Relaxed structures: NaLiY2Se4

Films of NaLiY2Se4 with (010) faces were cut to different thicknesses. Each has the bulk's composition, and bare surfaces. Indices refer to the conventional cell of the ordered crystal (C2/m). On the hexagonal axes of the simpler crystal in which Li and Na aren't told apart, (010) is of the type {11-20}. The in-plane lattice was held at the bulk's, and all atoms relaxed.

The (010) surface of NaLiY2Se4 (C2/m), 4.1 Å film, relaxed in PBEsol (GPAW):
16
Lattice="7.0157 0 0 -2.305 13.2657 0 0 0 15.0256" pbc="T T F"
Se 2.598 1.889 6.113
Se 2.113 11.377 6.113
Na 0 0 6.261
Se -0.107 5.037 6.619
Se 4.818 8.229 6.619
Y 4.682 3.465 7.023
Y 0.028 9.801 7.023
Li 3.508 0 7.539
Li 2.355 6.633 7.487
Y 1.181 3.168 8.003
Y 3.53 10.098 8.003
Se 5.97 1.596 8.407
Se -1.26 11.67 8.407
Na -1.152 6.633 8.765
Se 3.265 4.744 8.913
Se 1.445 8.522 8.913

The (010) surface of NaLiY2Se4 (C2/m), 6.1 Å film, relaxed in PBEsol (GPAW):
24
Lattice="7.0157 0 0 -2.305 13.2657 0 0 0 17.0511" pbc="T T F"
Na 0 0 6.433
Se -0.012 4.786 6.428
Se 4.723 8.48 6.428
Se 2.534 1.791 6.467
Se 2.177 11.474 6.467
Y 4.712 3.365 6.692
Y -0.001 9.9 6.692
Li 2.355 6.633 6.827
Li 3.508 0 8.526
Se 5.838 1.666 8.526
Y 1.199 3.259 8.526
Se 3.475 5.011 8.526
Na -1.152 6.633 8.526
Se 1.235 8.255 8.526
Y 3.512 10.006 8.526
Se -1.127 11.599 8.526
Li 2.355 6.633 10.224
Y 4.712 3.365 10.359
Y -0.001 9.9 10.359
Na 0 0 10.618
Se 2.534 1.791 10.585
Se -0.012 4.786 10.623
Se 4.723 8.48 10.623
Se 2.177 11.474 10.585

The (010) surface of NaLiY2Se4 (C2/m), 8.1 Å film, relaxed in PBEsol (GPAW):
32
Lattice="7.0157 0 0 -2.305 13.2657 0 0 0 19.0766" pbc="T T F"
Se 2.505 1.766 6.402
Se -0.069 4.79 6.362
Se 4.78 8.475 6.362
Se 2.206 11.5 6.402
Na 0 0 6.531
Y 4.673 3.359 6.822
Y 0.038 9.906 6.822
Li 2.355 6.633 7.031
Li 3.508 0 8.085
Y 1.164 3.283 8.293
Na -1.152 6.633 8.319
Y 3.546 9.982 8.293
Se 5.823 1.699 8.592
Se 3.453 4.96 8.62
Se 1.258 8.306 8.62
Se -1.112 11.567 8.592
Se 2.411 1.673 10.456
Se 0.041 4.934 10.485
Se 4.67 8.332 10.485
Se 2.3 11.593 10.456
Na 0 0 10.757
Y 4.699 3.349 10.783
Y 0.012 9.916 10.783
Li 2.355 6.633 10.992
Li 3.508 0 12.046
Y 1.19 3.273 12.254
Y 3.521 9.992 12.254
Na -1.152 6.633 12.546
Se 5.933 1.842 12.715
Se 3.358 4.867 12.675
Se 1.353 8.399 12.675
Se -1.222 11.423 12.715

The (010) surface of NaLiY2Se4 (C2/m), 10.1 Å film, relaxed in PBEsol (GPAW):
40
Lattice="7.0157 0 0 -2.305 13.2657 0 0 0 21.1021" pbc="T T F"
Na 0 0 6.441
Se 2.513 1.79 6.42
Se -0.042 4.805 6.406
Se 4.753 8.46 6.406
Se 2.198 11.476 6.42
Y 4.681 3.394 6.744
Y 0.03 9.871 6.744
Li 2.355 6.633 6.946
Li 3.508 0 8.174
Y 1.174 3.265 8.41
Na -1.152 6.633 8.433
Y 3.537 10 8.41
Se 5.805 1.683 8.507
Se -1.095 11.583 8.507
Se 3.46 4.985 8.584
Se 1.25 8.281 8.584
Na 0 0 10.551
Se 2.373 1.724 10.551
Y 4.681 3.301 10.551
Se 0.051 4.846 10.551
Li 2.355 6.633 10.551
Se 4.66 8.42 10.551
Y 0.03 9.965 10.551
Se 2.338 11.542 10.551
Se 3.46 4.985 12.518
Se 1.25 8.281 12.518
Se 5.805 1.683 12.595
Se -1.095 11.583 12.595
Y 1.174 3.265 12.692
Na -1.152 6.633 12.669
Y 3.537 10 12.692
Li 3.508 0 12.929
Li 2.355 6.633 14.156
Y 4.681 3.394 14.359
Y 0.03 9.871 14.359
Na 0 0 14.661
Se 2.513 1.79 14.682
Se -0.042 4.805 14.696
Se 4.753 8.46 14.696
Se 2.198 11.476 14.682
